Relaxed structures: Ti3PdAl2

The outermost plane of Al on both faces of a (100) film of Ti3PdAl2 was replaced by Zn, Ga or In. The film has 30 atoms in its cell. They relaxed, at the in-plane lattice that an earlier step gave it.

A (100) film of Ti3PdAl2, about 10 Å thick ({110} on the underlying tetragonal axes), relaxed in PBEsol:
30
Lattice="4.1584 0 0 0 11.744 0 0 0 20.5733" pbc="T T F"
Ti 0 1.966 6.522
Al 2.079 3.95 6.516
Ti 0 5.872 6.539
Al 2.079 7.794 6.516
Ti 0 9.778 6.522
Pd 2.079 0 6.715
Ti 0 0 8.409
Al 2.079 1.924 8.394
Ti 0 3.891 8.39
Pd 2.079 5.872 8.377
Ti 0 7.853 8.39
Al 2.079 9.82 8.394
Pd 2.079 0 10.287
Ti 0 1.999 10.287
Al 2.079 4.008 10.287
Ti 0 5.872 10.287
Al 2.079 7.736 10.287
Ti 0 9.745 10.287
Ti 0 0 12.164
Al 2.079 1.924 12.179
Ti 0 3.891 12.183
Pd 2.079 5.872 12.196
Ti 0 7.853 12.183
Al 2.079 9.82 12.179
Pd 2.079 0 13.859
Ti 0 5.872 14.034
Ti 0 1.966 14.052
Al 2.079 3.95 14.057
Al 2.079 7.794 14.057
Ti 0 9.778 14.052

A (100) film of Ti3PdAl2, about 10 Å thick ({110} on the underlying tetragonal axes), relaxed in r2SCAN:
30
Lattice="4.1584 0 0 0 11.744 0 0 0 20.5733" pbc="T T F"
Ti 0 1.993 6.433
Ti 0 9.751 6.433
Al 2.079 3.961 6.476
Ti 0 5.872 6.467
Al 2.079 7.783 6.476
Pd 2.079 0 6.666
Ti 0 0 8.361
Al 2.079 1.928 8.352
Ti 0 3.885 8.362
Pd 2.079 5.872 8.359
Ti 0 7.859 8.362
Al 2.079 9.816 8.352
Pd 2.079 0 10.287
Ti 0 1.984 10.287
Al 2.079 3.992 10.287
Ti 0 5.872 10.287
Al 2.079 7.752 10.287
Ti 0 9.76 10.287
Ti 0 0 12.212
Al 2.079 1.928 12.221
Ti 0 3.885 12.212
Pd 2.079 5.872 12.214
Ti 0 7.859 12.212
Al 2.079 9.816 12.221
Pd 2.079 0 13.908
Ti 0 1.993 14.141
Al 2.079 3.961 14.098
Ti 0 5.872 14.106
Al 2.079 7.783 14.098
Ti 0 9.751 14.141

A (100) film of Ti3PdAl2, about 10 Å thick ({110} on the underlying tetragonal axes), with Zn for the outermost Al, spin-polarized, relaxed in PBEsol:
30
Lattice="4.1584 0 0 0 11.744 0 0 0 20.5407" pbc="T T F"
Ti 0 1.938 6.446
Ti 0 9.806 6.446
Pd 2.079 0 6.603
Zn 2.079 3.939 6.611
Zn 2.079 7.805 6.611
Ti 0 5.872 6.686
Ti 0 0 8.328
Al 2.079 1.874 8.363
Ti 0 3.826 8.375
Ti 0 7.918 8.375
Al 2.079 9.87 8.363
Pd 2.079 5.872 8.454
Pd 2.079 0 10.27
Ti 0 1.928 10.27
Al 2.079 3.948 10.27
Ti 0 5.872 10.27
Al 2.079 7.796 10.27
Ti 0 9.816 10.27
Pd 2.079 5.872 12.087
Ti 0 0 12.213
Al 2.079 1.874 12.178
Ti 0 3.826 12.166
Ti 0 7.918 12.166
Al 2.079 9.87 12.178
Pd 2.079 0 13.938
Zn 2.079 3.939 13.93
Ti 0 5.872 13.855
Zn 2.079 7.805 13.93
Ti 0 1.938 14.095
Ti 0 9.806 14.095

A (100) film of Ti3PdAl2, about 10 Å thick ({110} on the underlying tetragonal axes), with Zn for the outermost Al, spin-polarized, relaxed in r2SCAN (doubtful):
30
Lattice="4.1584 0 0 0 11.744 0 0 0 20.5407" pbc="T T F"
Ti 0 1.973 6.397
Ti 0 9.771 6.397
Zn 2.079 3.943 6.525
Ti 0 5.872 6.468
Zn 2.079 7.801 6.525
Pd 2.079 0 6.554
Ti 0 0 8.295
Al 2.079 1.887 8.346
Ti 0 3.872 8.304
Ti 0 7.872 8.304
Al 2.079 9.857 8.346
Pd 2.079 5.872 8.385
Pd 2.079 0 10.27
Ti 0 1.951 10.27
Al 2.079 3.97 10.27
Ti 0 5.872 10.27
Al 2.079 7.774 10.27
Ti 0 9.793 10.27
Ti 0 0 12.245
Al 2.079 1.887 12.195
Ti 0 3.872 12.237
Pd 2.079 5.872 12.156
Ti 0 7.872 12.237
Al 2.079 9.857 12.195
Pd 2.079 0 13.987
Zn 2.079 3.943 14.016
Zn 2.079 7.801 14.016
Ti 0 1.973 14.144
Ti 0 5.872 14.073
Ti 0 9.771 14.144

A (100) film of Ti3PdAl2, about 10 Å thick ({110} on the underlying tetragonal axes), with Ga for the outermost Al, spin-polarized, relaxed in PBEsol:
30
Lattice="4.1584 0 0 0 11.744 0 0 0 20.5407" pbc="T T F"
Ti 0 2.058 6.478
Ga 2.079 3.971 6.543
Ti 0 5.872 6.529
Ga 2.079 7.773 6.543
Ti 0 9.686 6.478
Pd 2.079 0 6.656
Ti 0 0 8.318
Al 2.079 1.908 8.366
Ti 0 3.891 8.379
Pd 2.079 5.872 8.407
Ti 0 7.853 8.379
Al 2.079 9.836 8.366
Pd 2.079 0 10.27
Ti 0 1.957 10.27
Al 2.079 3.981 10.27
Ti 0 5.872 10.27
Al 2.079 7.763 10.27
Ti 0 9.787 10.27
Pd 2.079 5.872 12.134
Ti 0 0 12.222
Al 2.079 1.908 12.175
Ti 0 3.891 12.161
Ti 0 7.853 12.161
Al 2.079 9.836 12.175
Pd 2.079 0 13.885
Ga 2.079 3.971 13.997
Ti 0 5.872 14.011
Ga 2.079 7.773 13.997
Ti 0 2.058 14.063
Ti 0 9.686 14.063

A (100) film of Ti3PdAl2, about 10 Å thick ({110} on the underlying tetragonal axes), with Ga for the outermost Al, spin-polarized, relaxed in r2SCAN (doubtful):
30
Lattice="4.1584 0 0 0 11.744 0 0 0 20.5407" pbc="T T F"
Ti 0 2.07 6.402
Ti 0 5.872 6.384
Ti 0 9.674 6.402
Ga 2.079 4.003 6.484
Ga 2.079 7.741 6.484
Pd 2.079 0 6.564
Ti 0 0 8.263
Al 2.079 1.905 8.324
Ti 0 3.894 8.315
Ti 0 7.85 8.315
Al 2.079 9.839 8.324
Pd 2.079 5.872 8.404
Pd 2.079 0 10.27
Ti 0 1.941 10.27
Al 2.079 3.962 10.27
Ti 0 5.872 10.27
Al 2.079 7.782 10.27
Ti 0 9.802 10.27
Pd 2.079 5.872 12.136
Al 2.079 1.905 12.217
Ti 0 3.894 12.226
Ti 0 7.85 12.226
Al 2.079 9.839 12.217
Ti 0 0 12.277
Pd 2.079 0 13.977
Ti 0 2.07 14.138
Ga 2.079 4.003 14.057
Ga 2.079 7.741 14.057
Ti 0 9.674 14.138
Ti 0 5.872 14.157

A (100) film of Ti3PdAl2, about 10 Å thick ({110} on the underlying tetragonal axes), with In for the outermost Al, spin-polarized, relaxed in PBEsol:
30
Lattice="4.1584 0 0 0 11.744 0 0 0 20.5407" pbc="T T F"
In 2.079 3.875 6.2
In 2.079 7.869 6.2
Ti 0 1.801 6.473
Ti 0 5.872 6.514
Ti 0 9.943 6.473
Pd 2.079 0 6.689
Ti 0 3.9 8.335
Pd 2.079 5.872 8.344
Ti 0 7.844 8.335
Ti 0 0 8.446
Al 2.079 1.914 8.393
Al 2.079 9.83 8.393
Pd 2.079 0 10.27
Ti 0 2.047 10.27
Al 2.079 4.026 10.27
Ti 0 5.872 10.27
Al 2.079 7.718 10.27
Ti 0 9.697 10.27
Ti 0 0 12.094
Al 2.079 1.914 12.148
Al 2.079 9.83 12.148
Ti 0 3.9 12.206
Pd 2.079 5.872 12.197
Ti 0 7.844 12.206
Pd 2.079 0 13.852
Ti 0 5.872 14.027
Ti 0 1.801 14.068
Ti 0 9.943 14.068
In 2.079 3.875 14.34
In 2.079 7.869 14.34

A (100) film of Ti3PdAl2, about 10 Å thick ({110} on the underlying tetragonal axes), with In for the outermost Al, spin-polarized, relaxed in r2SCAN (doubtful):
30
Lattice="4.1584 0 0 0 11.744 0 0 0 20.5407" pbc="T T F"
In 2.079 3.87 6.122
In 2.079 7.874 6.122
Ti 0 1.793 6.41
Ti 0 5.872 6.36
Ti 0 9.951 6.41
Pd 2.079 0 6.632
Ti 0 3.942 8.258
Pd 2.079 5.872 8.311
Ti 0 7.802 8.258
Ti 0 0 8.41
Al 2.079 1.926 8.37
Al 2.079 9.818 8.37
Pd 2.079 0 10.27
Ti 0 2.067 10.27
Al 2.079 4.034 10.27
Ti 0 5.872 10.27
Al 2.079 7.71 10.27
Ti 0 9.677 10.27
Ti 0 0 12.131
Al 2.079 1.926 12.17
Pd 2.079 5.872 12.23
Al 2.079 9.818 12.17
Ti 0 3.942 12.283
Ti 0 7.802 12.283
Pd 2.079 0 13.909
Ti 0 1.793 14.131
Ti 0 9.951 14.131
Ti 0 5.872 14.18
In 2.079 3.87 14.419
In 2.079 7.874 14.419
